Relaxed structures from a DFT study of interstitial Ar in Si (Fd-3m); neutral

They can include metastable forms, forms that only their symmetry keeps from distorting, and reference structures, such as a clean host or a free molecule. Many lattices were held, and may come from another functional.

A supercell with the defect (1 Ar and 64 Si atoms), relaxed in r2SCAN:
65
Lattice="0 0 10.8796 0 -10.8796 0 10.8796 0 0" pbc="T T T"
Si 6.091 -10.212 0.69
Si 3.43 -7.47 0.69
Si 0.691 -4.731 0.69
Si 6.103 -4.744 0.677
Si 3.418 -2.059 0.677
Si 8.83 -2.071 0.69
Si 0.783 -10.304 0.782
Si 8.738 -7.378 0.782
Si 2.035 -6.123 2.038
Si 4.759 -3.4 2.043
Si 7.483 -0.676 2.038
Si 4.759 -8.839 2.054
Si 10.199 -8.839 2.134
Si 7.409 -6.05 2.111
Si 10.199 -3.4 2.054
Si 2.109 -0.749 2.111
Si 3.418 -10.198 3.417
Si 8.83 -10.212 3.429
Si 0.691 -7.47 3.429
Si 6.103 -7.484 3.417
Si 3.398 -4.764 3.397
Si 8.843 -4.744 3.417
Si 0.678 -2.059 3.417
Si 6.123 -2.038 3.397
Si 2.052 -8.839 4.761
Si 7.466 -8.839 4.761
Si 4.759 -6.118 4.761
Si 10.199 -6.107 4.761
Si 2.041 -3.4 4.761
Si 7.477 -3.4 4.761
Si 4.759 -0.681 4.761
Si 10.199 -0.692 4.761
Si 0.691 -10.212 6.09
Si 6.103 -10.198 6.102
Si 3.418 -7.484 6.102
Si 8.83 -7.47 6.09
Si 6.123 -4.764 6.122
Si 0.678 -4.744 6.102
Si 8.843 -2.059 6.102
Si 3.398 -2.038 6.122
Si 10.199 -8.839 7.388
Si 2.109 -6.05 7.411
Si 7.409 -0.75 7.411
Si 4.759 -8.839 7.468
Si 7.483 -6.123 7.485
Si 4.759 -3.4 7.479
Si 10.199 -3.4 7.468
Si 2.035 -0.676 7.485
Si 8.738 -10.304 8.737
Si 0.783 -7.378 8.737
Si 3.43 -10.212 8.829
Si 6.091 -7.47 8.829
Si 3.418 -4.744 8.842
Si 8.83 -4.731 8.829
Si 0.691 -2.071 8.829
Si 6.103 -2.059 8.842
Si 2.132 -8.839 10.201
Si 7.386 -8.839 10.201
Ar 10.199 -8.841 10.2
Si 4.759 -6.107 10.201
Si 10.199 -6.027 10.201
Si 2.052 -3.4 10.201
Si 7.466 -3.4 10.201
Si 10.199 -0.772 10.201
Si 4.759 -0.692 10.201

A supercell with the defect (1 Ar and 216 Si atoms), relaxed in r2SCAN:
217
Lattice="0 0 16.3194 0 -16.3194 0 16.3194 0 0" pbc="T T T"
Si 11.52 -15.653 0.692
Si 6.125 -15.642 0.682
Si 3.439 -12.908 0.692
Si 8.835 -12.918 0.682
Si 0.693 -10.16 0.693
Si 6.127 -10.191 0.681
Si 11.53 -10.171 0.681
Si 3.41 -7.473 0.681
Si 8.832 -7.472 0.681
Si 14.277 -7.475 0.682
Si 0.683 -4.765 0.682
Si 6.129 -4.769 0.681
Si 11.551 -4.768 0.681
Si 3.43 -2.07 0.68
Si 14.267 -2.08 0.692
Si 8.833 -2.05 0.681
Si 0.788 -15.748 0.788
Si 14.171 -12.812 0.788
Si 2.037 -11.562 2.037
Si 7.478 -11.557 2.043
Si 4.76 -8.839 2.042
Si 10.182 -8.822 2.045
Si 2.042 -6.121 2.043
Si 7.48 -6.12 2.044
Si 12.917 -6.118 2.043
Si 4.778 -3.418 2.044
Si 10.199 -3.4 2.042
Si 7.481 -0.683 2.043
Si 12.922 -0.677 2.037
Si 4.776 -14.281 2.053
Si 10.183 -14.277 2.053
Si 15.639 -14.279 2.14
Si 12.839 -11.479 2.121
Si 15.637 -8.823 2.053
Si 15.641 -3.416 2.053
Si 2.12 -0.761 2.121
Si 14.267 -15.653 3.439
Si 3.43 -15.64 3.43
Si 8.833 -15.641 3.409
Si 0.693 -12.907 3.439
Si 6.127 -12.919 3.409
Si 11.53 -12.919 3.429
Si 3.398 -10.202 3.397
Si 8.836 -10.197 3.403
Si 14.279 -10.171 3.429
Si 0.681 -7.473 3.409
Si 6.12 -7.48 3.401
Si 11.557 -7.476 3.403
Si 3.403 -4.764 3.403
Si 8.84 -4.76 3.401
Si 14.279 -4.767 3.409
Si 0.681 -2.07 3.43
Si 6.124 -2.043 3.403
Si 11.562 -2.038 3.397
Si 2.053 -14.281 4.777
Si 7.479 -14.279 4.769
Si 12.906 -14.277 4.777
Si 4.76 -11.558 4.761
Si 10.182 -11.555 4.778
Si 15.637 -11.547 4.777
Si 2.041 -8.839 4.761
Si 7.478 -8.838 4.762
Si 12.915 -8.822 4.778
Si 4.761 -6.121 4.762
Si 10.198 -6.118 4.762
Si 15.639 -6.12 4.769
Si 2.044 -3.418 4.778
Si 7.481 -3.402 4.762
Si 12.918 -3.4 4.761
Si 4.778 -0.684 4.778
Si 10.199 -0.681 4.761
Si 15.641 -0.693 4.777
Si 0.683 -15.642 6.125
Si 6.129 -15.641 6.128
Si 11.55 -15.641 6.127
Si 3.41 -12.919 6.127
Si 8.832 -12.919 6.128
Si 14.277 -12.918 6.125
Si 0.681 -10.191 6.127
Si 6.12 -10.199 6.119
Si 11.557 -10.197 6.124
Si 3.402 -7.48 6.119
Si 8.839 -7.48 6.12
Si 14.279 -7.472 6.128
Si 0.681 -4.769 6.128
Si 6.121 -4.761 6.12
Si 11.558 -4.76 6.119
Si 3.403 -2.043 6.124
Si 8.84 -2.042 6.119
Si 14.279 -2.05 6.127
Si 4.768 -14.279 7.48
Si 10.191 -14.28 7.48
Si 15.639 -14.279 7.48
Si 2.042 -11.557 7.479
Si 7.48 -11.556 7.48
Si 12.917 -11.557 7.482
Si 4.761 -8.838 7.478
Si 10.198 -8.838 7.482
Si 15.639 -8.831 7.48
Si 2.043 -6.12 7.48
Si 7.479 -6.12 7.48
Si 12.916 -6.12 7.48
Si 4.761 -3.402 7.482
Si 10.198 -3.402 7.478
Si 15.639 -3.408 7.48
Si 2.042 -0.683 7.482
Si 7.479 -0.684 7.48
Si 12.916 -0.683 7.479
Si 3.409 -15.641 8.833
Si 8.831 -15.641 8.831
Si 14.277 -15.642 8.835
Si 0.683 -12.917 8.835
Si 6.129 -12.919 8.831
Si 11.551 -12.919 8.832
Si 3.403 -10.197 8.836
Si 8.84 -10.199 8.84
Si 14.279 -10.191 8.832
Si 0.681 -7.472 8.831
Si 6.121 -7.48 8.839
Si 11.558 -7.48 8.84
Si 3.402 -4.76 8.84
Si 8.839 -4.761 8.839
Si 14.279 -4.769 8.831
Si 0.681 -2.05 8.832
Si 6.12 -2.042 8.84
Si 11.557 -2.043 8.836
Si 2.052 -14.277 10.184
Si 7.479 -14.28 10.191
Si 12.906 -14.282 10.184
Si 4.778 -11.555 10.182
Si 10.199 -11.558 10.2
Si 15.641 -11.547 10.184
Si 2.044 -8.821 10.182
Si 7.481 -8.838 10.198
Si 12.918 -8.839 10.2
Si 4.761 -6.118 10.198
Si 10.198 -6.121 10.198
Si 15.639 -6.12 10.191
Si 2.041 -3.4 10.2
Si 7.478 -3.402 10.198
Si 12.915 -3.418 10.182
Si 4.76 -0.681 10.2
Si 10.181 -0.684 10.182
Si 15.637 -0.693 10.184
Si 0.693 -15.653 11.52
Si 11.53 -15.641 11.53
Si 3.43 -12.92 11.53
Si 14.267 -12.907 11.52
Si 0.681 -10.17 11.53
Si 14.279 -2.07 11.53
Si 6.127 -15.641 11.55
Si 8.833 -12.919 11.55
Si 6.124 -10.197 11.557
Si 11.562 -10.202 11.562
Si 3.403 -7.476 11.557
Si 8.84 -7.481 11.558
Si 14.279 -7.473 11.55
Si 0.681 -4.767 11.55
Si 6.12 -4.76 11.558
Si 11.557 -4.764 11.557
Si 3.398 -2.038 11.561
Si 8.836 -2.043 11.557
Si 15.64 -14.28 12.82
Si 2.12 -11.479 12.839
Si 12.838 -0.761 12.839
Si 4.776 -14.277 12.907
Si 10.183 -14.281 12.907
Si 7.481 -11.557 12.917
Si 12.922 -11.562 12.923
Si 4.778 -8.821 12.916
Si 10.199 -8.839 12.918
Si 15.641 -8.823 12.907
Si 2.042 -6.118 12.917
Si 7.479 -6.12 12.916
Si 12.916 -6.121 12.917
Si 4.76 -3.4 12.918
Si 10.181 -3.418 12.916
Si 15.637 -3.416 12.907
Si 2.037 -0.678 12.922
Si 7.478 -0.683 12.917
Si 14.171 -15.748 14.171
Si 0.788 -12.812 14.171
Si 3.439 -15.653 14.266
Si 8.834 -15.642 14.277
Si 6.125 -12.917 14.277
Si 11.52 -12.907 14.267
Si 3.43 -10.17 14.279
Si 8.833 -10.191 14.278
Si 14.267 -10.16 14.267
Si 0.683 -7.475 14.277
Si 6.129 -7.471 14.278
Si 11.55 -7.473 14.278
Si 3.409 -4.767 14.278
Si 8.831 -4.769 14.278
Si 14.277 -4.765 14.277
Si 0.693 -2.079 14.266
Si 11.53 -2.07 14.279
Si 6.127 -2.05 14.278
Si 2.139 -14.28 15.639
Si 7.479 -14.279 15.64
Si 12.819 -14.279 15.64
Ar 15.639 -14.28 15.639
Si 4.776 -11.547 15.638
Si 10.183 -11.547 15.642
Si 15.639 -11.459 15.64
Si 2.053 -8.823 15.638
Si 7.479 -8.831 15.64
Si 12.906 -8.823 15.642
Si 4.768 -6.12 15.64
Si 10.191 -6.12 15.64
Si 15.639 -6.119 15.64
Si 2.052 -3.416 15.642
Si 7.479 -3.408 15.64
Si 12.906 -3.416 15.638
Si 15.64 -0.78 15.639
Si 4.776 -0.693 15.642
Si 10.183 -0.693 15.638

A supercell with the defect (1 Ar and 64 Si atoms), relaxed in HSE06 with r2SCAN's correction to the forces for the k-mesh:
65
Lattice="0 0 10.8634 0 -10.8634 0 10.8634 0 0" pbc="T T T"
Si 6.083 -10.196 0.689
Si 3.424 -7.46 0.689
Si 0.69 -4.726 0.689
Si 6.095 -4.737 0.676
Si 3.413 -2.055 0.676
Si 8.817 -2.067 0.689
Si 0.779 -10.285 0.778
Si 8.729 -7.371 0.777
Si 2.032 -6.114 2.035
Si 4.752 -3.394 2.04
Si 7.471 -0.675 2.035
Si 4.752 -8.826 2.051
Si 10.183 -8.826 2.126
Si 7.4 -6.042 2.106
Si 10.183 -3.394 2.051
Si 2.104 -0.747 2.107
Si 3.413 -10.183 3.411
Si 8.817 -10.196 3.423
Si 0.69 -7.46 3.423
Si 6.095 -7.472 3.411
Si 3.393 -4.757 3.391
Si 8.83 -4.737 3.411
Si 0.678 -2.055 3.411
Si 6.115 -2.036 3.391
Si 2.048 -8.826 4.754
Si 7.455 -8.826 4.754
Si 4.752 -6.108 4.754
Si 10.183 -6.098 4.754
Si 2.038 -3.394 4.754
Si 7.466 -3.394 4.754
Si 4.752 -0.681 4.754
Si 10.183 -0.691 4.754
Si 0.69 -10.196 6.082
Si 6.095 -10.183 6.093
Si 3.413 -7.472 6.093
Si 8.817 -7.46 6.081
Si 6.115 -4.757 6.113
Si 0.678 -4.737 6.093
Si 8.83 -2.055 6.093
Si 3.393 -2.035 6.113
Si 10.183 -8.826 7.383
Si 2.104 -6.042 7.402
Si 7.399 -0.747 7.402
Si 4.752 -8.826 7.458
Si 7.471 -6.114 7.474
Si 4.752 -3.394 7.468
Si 10.183 -3.394 7.458
Si 2.032 -0.675 7.474
Si 8.729 -10.285 8.727
Si 0.779 -7.372 8.727
Si 3.424 -10.196 8.816
Si 6.083 -7.46 8.816
Si 3.413 -4.737 8.829
Si 8.817 -4.726 8.816
Si 0.69 -2.067 8.816
Si 6.094 -2.055 8.828
Si 2.123 -8.826 10.186
Si 7.38 -8.826 10.186
Ar 10.184 -8.828 10.186
Si 4.752 -6.098 10.186
Si 10.183 -6.023 10.186
Si 2.048 -3.394 10.186
Si 7.455 -3.394 10.186
Si 10.183 -0.766 10.186
Si 4.752 -0.691 10.186

A supercell with the defect (1 Ar and 64 Si atoms), relaxed in PBEsol with r2SCAN's correction to the forces for the k-mesh:
65
Lattice="0 0 10.8716 0 -10.8716 0 10.8716 0 0" pbc="T T T"
Si 6.088 -10.204 0.689
Si 3.426 -7.466 0.689
Si 0.69 -4.73 0.689
Si 6.098 -4.74 0.675
Si 3.416 -2.058 0.675
Si 8.824 -2.068 0.689
Si 0.782 -10.296 0.782
Si 8.732 -7.374 0.781
Si 2.033 -6.119 2.035
Si 4.756 -3.397 2.042
Si 7.478 -0.675 2.035
Si 4.756 -8.833 2.051
Si 10.192 -8.833 2.124
Si 7.401 -6.043 2.112
Si 10.191 -3.397 2.051
Si 2.11 -0.751 2.113
Si 3.416 -10.189 3.415
Si 8.824 -10.204 3.425
Si 0.691 -7.466 3.425
Si 6.098 -7.479 3.415
Si 3.395 -4.761 3.393
Si 8.838 -4.74 3.415
Si 0.676 -2.058 3.416
Si 6.12 -2.036 3.393
Si 2.049 -8.832 4.758
Si 7.462 -8.833 4.758
Si 4.755 -6.112 4.758
Si 10.192 -6.104 4.758
Si 2.04 -3.397 4.758
Si 7.471 -3.397 4.757
Si 4.755 -0.681 4.758
Si 10.191 -0.691 4.758
Si 0.69 -10.203 6.087
Si 6.098 -10.189 6.097
Si 3.416 -7.479 6.097
Si 8.824 -7.466 6.087
Si 6.12 -4.761 6.119
Si 0.676 -4.739 6.097
Si 8.838 -2.058 6.097
Si 3.395 -2.036 6.118
Si 10.191 -8.833 7.392
Si 2.109 -6.042 7.404
Si 7.4 -0.751 7.403
Si 4.755 -8.832 7.464
Si 7.478 -6.119 7.48
Si 4.755 -3.397 7.473
Si 10.191 -3.397 7.464
Si 2.033 -0.675 7.48
Si 8.731 -10.296 8.731
Si 0.782 -7.374 8.731
Si 3.426 -10.203 8.823
Si 6.088 -7.466 8.822
Si 3.416 -4.739 8.837
Si 8.824 -4.73 8.823
Si 0.69 -2.068 8.823
Si 6.097 -2.058 8.837
Si 2.121 -8.833 10.194
Si 7.389 -8.833 10.193
Ar 10.192 -8.835 10.193
Si 4.755 -6.104 10.193
Si 10.191 -6.031 10.193
Si 2.049 -3.397 10.194
Si 7.462 -3.397 10.193
Si 10.191 -0.763 10.193
Si 4.755 -0.691 10.194
